Relaxed structures: LiSr2Fe2N3

One point defect at a time was put into LiSr2Fe2N3: N vacancy (3-fold site); Fe-on-Sr antisite. The perfect cell has 32 atoms. Its lattice was held, and the atoms relaxed.

A neutral N vacancy (3-fold site) in LiSr2Fe2N3 (C2/c), 32-atom cell, spin-polarized, relaxed in PBEsol:
31
Lattice="6.4447 0 -0.0046 -2.9709 -5.5811 -6.4312 -2.9709 5.5811 -6.4312" pbc="T T T"
N -2.801 -0.974 -11.284
Sr -4.458 0.777 -10.243
N -0.521 1.547 -9.739
N 1.289 -1.569 -9.549
Fe 1.24 -3.325 -9.015
Sr -1.251 -0.791 -9.016
Fe -2.025 2.266 -8.937
Li -2.862 -3.397 -8.034
N -2.94 0.975 -8.043
Li 0.328 2.127 -8.042
Fe -0.48 -3.27 -7.204
Sr 1.877 -0.792 -7.061
Fe 2.653 2.291 -7.109
Sr -1.346 4.738 -7.075
N -0.636 -1.598 -6.553
N 2.579 4.049 -6.527
N 1.152 1.56 -6.324
Sr 1.741 -4.802 -5.791
Sr -1.353 0.816 -5.815
Fe 1.078 3.305 -5.754
Fe -2.102 -2.144 -5.721
Li 0.181 -2.186 -4.816
N 3.351 -1.009 -4.807
Li 3.399 3.447 -4.812
Fe 2.493 -2.276 -3.851
Fe -0.694 3.302 -3.927
Sr 1.727 0.786 -3.821
N -0.753 1.554 -3.356
N 1.003 -1.573 -3.078
Sr 4.964 -0.788 -2.599
N 3.282 0.983 -1.651

A neutral Fe-on-Sr antisite in LiSr2Fe2N3 (C2/c), 32-atom cell, spin-polarized, relaxed in PBEsol:
32
Lattice="6.4447 0 -0.0046 -2.9709 -5.5811 -6.4312 -2.9709 5.5811 -6.4312" pbc="T T T"
N -2.834 -0.969 -11.29
Fe -4.364 0.073 -10.847
Fe -3.682 -2.189 -10.266
N -0.695 1.655 -9.72
N 1.31 -1.343 -9.625
Li 1.168 1.751 -9.132
Sr -1.266 -0.685 -8.996
Fe -2.176 2.304 -8.96
Fe 1.165 -3.155 -8.896
Li -2.878 -3.358 -7.954
N -2.9 1.033 -7.903
Fe 2.593 2.314 -7.063
Sr -1.288 4.687 -7.139
Fe -0.621 -3.36 -6.977
Sr 1.871 -0.716 -7.031
N 2.515 4.059 -6.596
N -0.825 -1.592 -6.548
N 1.159 1.622 -6.227
N -1.794 -4.226 -5.795
Sr -1.37 0.798 -5.799
Sr 1.933 -4.771 -5.694
Fe 1.104 3.356 -5.719
Fe -2.179 -2.363 -5.546
Li 3.414 3.582 -4.854
Li 0.061 -2.304 -4.758
N 3.36 -0.984 -4.767
Fe 2.375 -2.208 -3.856
Sr 1.711 0.843 -3.8
N -0.799 1.673 -3.23
N 0.872 -1.499 -3.117
Sr 4.896 -0.684 -2.579
N 3.238 1.077 -1.617
